Relaxed structures: Hf6CN5

One point defect at a time was put into Hf6CN5: N vacancy (site 1 of 3); C-on-N antisite (site 3 of 3); O interstitial. The perfect cell has 24 atoms. Its lattice was held, and the atoms relaxed.

Hf6CN5 (P2/m), relaxed in r2SCAN:
{"group": "P2/m", "cell": {"a": 4.541, "b": 4.541, "c": 7.199, "beta": 108.38}, "sites": [["C", "1b", 0, 0.5, 0], ["Hf", "1a", 0, 0, 0], ["Hf", "1e", 0.5, 0.5, 0], ["Hf", "2m", 0.3358, 0, 0.672], ["Hf", "2n", 0.1636, 0.5, 0.3269], ["N", "1d", 0.5, 0, 0], ["N", "2m", 0.1701, 0, 0.3394], ["N", "2n", 0.3313, 0.5, 0.663]]}

Hf6CN5 (P2/m), relaxed in PBEsol:
{"group": "P2/m", "cell": {"a": 4.517, "b": 4.518, "c": 7.154, "beta": 108.4}, "sites": [["C", "1b", 0, 0.5, 0], ["Hf", "1a", 0, 0, 0], ["Hf", "1e", 0.5, 0.5, 0], ["Hf", "2m", 0.3352, 0, 0.6707], ["Hf", "2n", 0.1645, 0.5, 0.3289], ["N", "1d", 0.5, 0, 0], ["N", "2m", 0.1692, 0, 0.3378], ["N", "2n", 0.3321, 0.5, 0.6644]]}

A neutral N vacancy (site 1 of 3) in Hf6CN5 (P2/m), 24-atom cell, relaxed in r2SCAN:
23
Lattice="4.5409 0 4.541 -4.5409 0 4.541 2.2704 -6.832 0" pbc="T T T"
Hf 2.269 -4.572 2.287
N -0.002 -4.544 2.273
Hf 0.002 -2.254 2.264
N 2.271 -2.278 2.287
Hf -2.271 -0.006 2.28
C 0 0 2.277
N 0.008 -6.831 4.541
Hf 0.018 -4.561 4.541
Hf 4.524 -4.562 4.541
N 2.27 -4.538 4.541
N 0.018 -2.303 4.541
Hf 2.274 -2.256 4.541
N 4.532 -2.296 4.541
Hf -2.272 -2.224 4.541
Hf 4.541 -0.067 4.541
Hf -0.001 -0.014 4.541
N 2.256 -0.002 4.541
Hf 2.269 -4.572 6.795
N -0.002 -4.544 6.809
Hf 0.002 -2.254 6.818
N 2.271 -2.278 6.795
Hf -2.271 -0.006 6.802
C 0 0 6.805

A neutral N vacancy (site 1 of 3) in Hf6CN5 (P2/m), 24-atom cell, relaxed in PBEsol:
23
Lattice="4.5171 0 4.5177 -4.5171 0 4.5177 2.2586 -6.788 0" pbc="T T T"
C 2.258 -6.783 2.26
N -0.001 -4.519 2.261
Hf 2.258 -4.537 2.293
N 2.259 -2.264 2.266
Hf 0.002 -2.25 2.255
Hf -2.26 -0.003 2.267
N 4.511 -6.784 4.518
Hf 0.037 -4.534 4.518
N 2.258 -4.515 4.518
Hf 4.48 -4.528 4.518
N 0.009 -2.289 4.518
N 4.516 -2.276 4.518
Hf -2.257 -2.201 4.518
Hf 2.259 -2.24 4.518
Hf 4.515 -0.072 4.518
N -2.257 0 4.518
Hf 0.001 -0.019 4.518
Hf 2.258 -4.537 6.742
C 2.258 -6.783 6.776
N -0.001 -4.519 6.774
N 2.259 -2.264 6.769
Hf 0.002 -2.25 6.781
Hf -2.26 -0.003 6.769

A neutral C-on-N antisite (site 3 of 3) in Hf6CN5 (P2/m), 24-atom cell, relaxed in r2SCAN:
{"group": "C2/m", "cell": {"a": 9.082, "b": 9.082, "c": 7.199, "beta": 108.38}, "sites": [["C", "2a", 0, 0, 0], ["C", "4e", 0.25, 0.25, 0], ["Hf", "4g", 0, 0.2481, 0], ["Hf", "4i", 0.0815, 0, 0.3268], ["Hf", "4i", 0.0823, 0.5, 0.3286], ["Hf", "4i", 0.2483, 0, 0.0008], ["Hf", "8j", 0.1682, 0.2497, 0.6728], ["N", "2b", 0, 0.5, 0], ["N", "4i", 0.164, 0.5, 0.6594], ["N", "4i", 0.1666, 0, 0.6625], ["N", "8j", 0.0843, 0.251, 0.3375]]}

A neutral C-on-N antisite (site 3 of 3) in Hf6CN5 (P2/m), 24-atom cell, relaxed in PBEsol:
{"group": "C2/m", "cell": {"a": 9.034, "b": 9.035, "c": 7.154, "beta": 108.4}, "sites": [["C", "2a", 0, 0, 0], ["C", "4e", 0.25, 0.25, 0], ["Hf", "4g", 0, 0.2486, 0], ["Hf", "4i", 0.0819, 0, 0.3284], ["Hf", "4i", 0.0825, 0.5, 0.3295], ["Hf", "4i", 0.2489, 0, 0.0008], ["Hf", "8j", 0.1678, 0.2498, 0.6711], ["N", "2b", 0, 0.5, 0], ["N", "4i", 0.1646, 0.5, 0.6608], ["N", "4i", 0.1667, 0, 0.6637], ["N", "8j", 0.084, 0.2508, 0.3363]]}

A neutral O interstitial in Hf6CN5 (P2/m), 24-atom cell, relaxed in r2SCAN:
25
Lattice="4.5409 0 4.541 -4.5409 0 4.541 2.2704 -6.832 0" pbc="T T T"
O 1.161 -1.162 1.09
Hf 2.272 -4.586 2.285
N -0.009 -4.503 2.278
Hf -0.015 -2.244 2.281
Hf 2.275 0 2.282
C 2.154 -6.696 2.39
N 2.403 -2.457 2.44
N 0.125 -6.609 4.402
N 4.387 -2.501 4.405
N 4.564 -6.803 4.508
Hf 6.789 -6.806 4.538
Hf 4.519 -4.583 4.55
N -2.268 -4.525 4.537
Hf 0.018 -4.542 4.544
Hf -2.228 -2.295 4.496
N -0.018 -2.324 4.516
N 2.263 -4.531 4.555
Hf 2.257 -2.248 4.559
Hf -0.001 -0.01 4.55
C 2.256 -6.806 6.833
Hf 4.536 -6.828 6.809
N 0.011 -4.572 6.809
Hf 2.269 -4.598 6.8
N 2.29 -2.323 6.843
Hf -0.006 -2.232 6.819

A neutral O interstitial in Hf6CN5 (P2/m), 24-atom cell, relaxed in PBEsol:
25
Lattice="4.5171 0 4.5177 -4.5171 0 4.5177 2.2586 -6.788 0" pbc="T T T"
O 1.146 -1.149 1.097
Hf 4.526 -6.777 2.273
Hf 2.26 -4.55 2.269
N -0.008 -4.485 2.266
Hf -0.02 -2.249 2.275
C 2.147 -6.662 2.372
N 2.389 -2.427 2.418
N 0.121 -6.59 4.386
N 4.37 -2.463 4.385
N 4.537 -6.77 4.49
Hf 6.752 -6.756 4.509
Hf 4.501 -4.552 4.525
N -2.257 -4.502 4.513
Hf 0.014 -4.513 4.522
N 2.254 -4.506 4.527
Hf -2.221 -2.286 4.477
N -0.016 -2.295 4.498
Hf 2.247 -2.244 4.533
Hf 0 -0.002 4.522
C 2.247 -6.768 6.793
Hf 4.514 -6.777 6.774
Hf 2.257 -4.557 6.766
N 0.009 -4.54 6.776
N 2.275 -2.295 6.804
Hf -0.002 -2.233 6.782
